CaZn2SiAs (I4mm)

This crystal was derived from CaPd2SiAs (I4mm) by replacing Pd by Zn.

Our DFT code relaxed the cell in r2SCAN, with our DFT code's soft PAW datasets, plane waves to 500 eV, Gaussian smearing of 0.1 eV. A copy was also relaxed with the hybrid HSE06 (our DFT code).

Computing times, on virtual CPUs of a shared AMD EPYC server
Method | k-points | One run
r2SCAN (our DFT code) | 9×9×9 | 50 s on 1 CPU
r2SCAN+rVV10 (VASP) | 9×9×9 | not given
TM (VASP) | 9×9×9 | not given
HSE06 (our DFT code) | 7×7×7 | 51 s on 4 CPUs
One run is the wall time to compute the 5-atom cell from scratch, at fixed geometry with those k-points, plus any analysis of its bands, orbitals and charges, which differs between methods.

A machine-learned potential finds that this structure, once disturbed, distorts and gains at least 13 meV per atom. The plasma energy is the unscreened one, from the bands' slopes on the Fermi surface, which was sampled on a fine grid of its own, and not on the k-mesh. It is not the plasmon's energy, which is shifted by transitions between bands. Among metals that have been measured, Drude fits to optical data mostly come within 10% of such values for simple and noble metals. They are up to about 40% lower for transition metals and their compounds, and lower still for strongly correlated ones. The mean over directions is a root mean square, and can be far from the value in any one direction: here the values in the basal plane and along c differ by a factor of up to 2.2. The product ρλ of resistivity and mean free path follows from the Fermi surface alone, which was sampled on a fine grid of its own, and not on the k-mesh. It assumes one mean free path λ for all electrons, and gives neither ρ nor λ by itself. The smaller it is, the less resistivity a thin film's or wire's surfaces add. As a guide to real films it is rough: among metals that have been measured, fits to resistivity against thickness match it for some, and are larger for most, at times tenfold. The mean over directions is a harmonic one, and can be far from the value in any one direction: here the values in the basal plane and along c differ by a factor of up to 4.2. HSE06 tends to make a metal's bands too wide and its moments too large, so a GGA is often nearer to measurement.

Formation energy (eV/atom): r2SCAN gives −0.391, HSE06 gives −0.351
Volume per atom (Å³): r2SCAN gives 19.09, HSE06 gives 19.45
Drude plasma energy (mean over directions), in eV: r2SCAN gives 4.94
Resistivity times mean free path, ρλ (mean over directions), in 10⁻¹⁶ Ω m²: r2SCAN gives 16.4

It has no band gap in r2SCAN. It has none in HSE06 either.

At 0 K, PBEsol in our DFT code finds almost no stiffness against one strain.

The crystal is tetragonal, I4mm (No. 107), with a = 4.074 Å, c = 11.498 Å. Its sites are Si 2a (0, 0, 0.3752); Ca 2a (0, 0, 0.9993); As 2a (0, 0, 0.6051); Zn 4b (0, 1/2, 0.2579).